Relaxed structures: GeBiSbSe4

One point defect at a time was put into GeBiSbSe4: Se vacancy (next to 3 Ge and 3 Sb); Bi vacancy; Se interstitial. The perfect cell has 28 atoms. Its lattice was held, and the atoms relaxed.

A neutral Se vacancy (next to 3 Ge and 3 Sb) in GeBiSbSe4 (R3m), 28-atom cell, relaxed in rev-vdW-DF2 (VASP):
27
Lattice="8.1215 0 0 4.0607 -7.0334 0 -4.0607 2.3445 -13.0602" pbc="T T T"
Sb -1.968 -1.136 -13.043
Se -0.022 -0.013 -11.457
Se 2.038 -3.512 -11.393
Se 6.065 -3.52 -11.345
Se 4.045 -0.021 -11.345
Bi 4.044 -2.354 -9.353
Bi -0.015 -2.322 -9.356
Bi -2.018 1.148 -9.356
Bi 2.04 1.178 -9.272
Se 4.036 -4.694 -7.704
Se 8.116 -4.692 -7.718
Se 2.014 -1.191 -7.704
Se 6.084 -1.176 -7.724
Se 2.025 -3.52 -5.088
Se 6.075 -3.511 -5.117
Se -0.027 -0.015 -5.082
Se 4.057 -0.017 -5.117
Ge 6.076 -5.87 -3.826
Ge 10.134 -5.888 -3.798
Ge 4.054 -2.349 -3.829
Ge 8.089 -2.346 -3.798
Se 4.095 -4.679 -1.67
Se 6.061 -1.19 -1.702
Se 2.056 -1.148 -1.67
Sb 8.052 -6.746 -0.228
Sb 6.305 -3.721 -0.228
Sb 8.063 -0.034 -0.233

A neutral Bi vacancy in GeBiSbSe4 (R3m), 28-atom cell, relaxed in rev-vdW-DF2 (VASP):
{"group": "R3m", "cell": {"a": 8.121, "c": 39.181}, "sites": [["Bi", "9b", 0.1708, 0.3417, 0.4005], ["Ge", "3a", 0, 0, 0.9286], ["Ge", "9b", 0.168, 0.336, 0.2656], ["Sb", "3a", 0, 0, 0.4988], ["Sb", "9b", 0.0003, 0.5001, 0.5036], ["Se", "3a", 0, 0, 0.2122], ["Se", "3a", 0, 0, 0.3609], ["Se", "3a", 0, 0, 0.6331], ["Se", "3a", 0, 0, 0.7903], ["Se", "9b", 0.1674, 0.3348, 0.9638], ["Se", "9b", 0.1677, 0.3355, 0.1254], ["Se", "9b", 0.1685, 0.3369, 0.5458], ["Se", "9b", 0.172, 0.344, 0.6971]]}

A neutral Se interstitial in GeBiSbSe4 (R3m), 28-atom cell, relaxed in rev-vdW-DF2 (VASP):
29
Lattice="8.1215 0 0 4.0607 -7.0334 0 -4.0607 2.3445 -13.0602" pbc="T T T"
Se -0.108 -0.052 -11.465
Se 4.031 -0.053 -11.463
Se 1.962 -3.469 -11.351
Se 6.022 -3.507 -11.4
Bi 1.962 1.066 -9.555
Bi -2.096 1.089 -9.457
Bi -0.081 -2.368 -9.338
Bi 4.007 -2.367 -9.334
Se 4.057 -4.804 -7.909
Se 7.989 -4.805 -7.914
Se 1.962 -1.175 -7.761
Se 6.024 -1.169 -7.706
Se 3.168 -3.566 -5.317
Se 8.854 -3.554 -5.327
Se -0.086 0.035 -5.062
Se 4.011 0.034 -5.068
Se 6.017 -3.394 -4.912
Ge 10.102 -5.605 -3.931
Ge 6.028 -5.834 -3.776
Ge 4.12 -2.042 -3.604
Ge 7.919 -2.047 -3.601
Se 4.014 -4.7 -1.745
Se 8.03 -4.698 -1.746
Se 1.961 -1.157 -1.75
Se 6.021 -1.069 -1.658
Sb 6.025 -3.526 -0.153
Sb 10.084 -3.522 -0.209
Sb 8.04 -6.985 -0.113
Sb 12.125 -6.986 -0.112
